Trigonal BaNiF6 from first principles

This crystal was built from CaNiF6 (R-3) by replacing Ca by Ba.

Method
We optimised the atoms and lattice with plane-wave PBEsol in VASP, keeping the symmetry. We then ran G0W0@PBE (ABINIT) on the result. For comparison we relaxed it with PBEsol+U (our DFT code; an effective U of 6.2 eV on Ni d (orthogonalised atomic orbitals)) and the machine-learned potential CHGNet 0.3.0+D3(BJ).

Computing times, on virtual CPUs of a shared AMD EPYC server
Method | k-points | One run
PBEsol (VASP) | 6×6×6 | not given
PBEsol+U (our DFT code) | 6×6×6 | 13 s on 1 CPU
r2SCAN (our DFT code) | 6×6×6 | 20 s on 1 CPU
HLE17 (VASP) | 6×6×6 | not given
HSE06 (our DFT code) | 3×3×3 | 27 s on 1 CPU
DD-RSH-CAM (our DFT code) | 3×3×3 | 28 s on 1 CPU
G0W0@PBE (ABINIT) | 3×3×3 | not given
evGW0@r2SCAN (VASP) | 2×2×2 | not given
RPA@r2SCAN (VASP) | n/a | not given
G0W0+BSE (VASP) | 6×6×6 | not given
CHGNet 0.3.0+D3(BJ) | n/a | under 1 s on 1 CPU
One run is the wall time to compute the 8-atom cell from scratch, at fixed geometry with those k-points, plus any analysis of its bands, orbitals and charges, which differs between methods. One run of DD-RSH-CAM (our DFT code) leaves out the run for its permittivity. The time of a method with +BSE in its name includes its semilocal bands and screening, but not the run whose gap it borrows. The RPA's time for a cell covers about twenty starts of its program, on the primitive cell and several k-meshes, which count as one run.

The G0W0@PBE k-mesh misses a band edge, which was reached by a step of 0.17 eV along the PBEsol bands. The properties listed below are for a state with no moment on Ni.

Structure
Trigonal, R-3 (No. 148, hexagonal axes), with a = 5.166 Å, c = 14.195 Å
F 18f (0.0131, 0.4721, 0.0933)
Ba 3a (0, 0, 0)
Ni 3b (0, 0, 1/2)

Ni has 6 F at 1.78 Å.

Stability
At 0 K, PBEsol finds no imaginary vibration at the zone centre, though CHGNet 0.3.0+D3(BJ) finds it unstable against strain. The RPA's numerical error is about 5 meV per atom in a crystal with a clear gap and 15 in one without, or at times three times that, so it doesn't resolve smaller differences. Its formation energies count from magnetic elements whose own energies can be 0.1 to 0.2 eV per atom off. In RPA@r2SCAN (VASP), at the PBEsol geometry and so with some strain energy, this crystal's formation energy from the elements is −2.534 eV/atom.

Properties
Property | Method and value
Band gap (eV) | PBEsol gives 1.52, G0W0@PBE gives 4.40, PBEsol+U gives 2.18
Formation energy (eV/atom) | PBEsol gives −2.449
Volume per atom (Å³) | PBEsol gives 13.67, PBEsol+U gives 13.86, CHGNet 0.3.0+D3(BJ) gives 14.19
Mean static permittivity | PBEsol gives 11.2, PBEsol+U gives 11.0
Bulk modulus (GPa) | PBEsol gives 31, PBEsol+U gives 27
Harmonic-mean electron mass (m_e) | PBEsol gives 2.986, PBEsol+U gives 2.888

In PBEsol the gap is indirect; the valence edge is mainly Ni d and F p; the conduction edge is mainly Ni d and F p. The self-consistent evGW0@r2SCAN in the program VASP gives a band gap of 6.09 eV. The hybrid DD-RSH-CAM in our DFT code disagrees on the band gap, giving 7.78 eV. Excitons were added by the Bethe-Salpeter equation (G0W0+BSE, in VASP), on r2SCAN bands moved rigidly to the gap of G0W0@PBE. In tests, such excitons' binding energies lay 10 to 90% above those of published calculations. The ions are held still. In a polar crystal their screening weakens the real binding, at times severalfold if it is well under 1 eV. Too narrow a borrowed gap puts the excitons too low by as much, and an index too high. In G0W0+BSE, the lowest direct exciton's binding energy is 3.97 eV and the lowest bright exciton's energy is 3.19 eV. The binding energy counts from the smallest direct gap, and that exciton is dark or weak.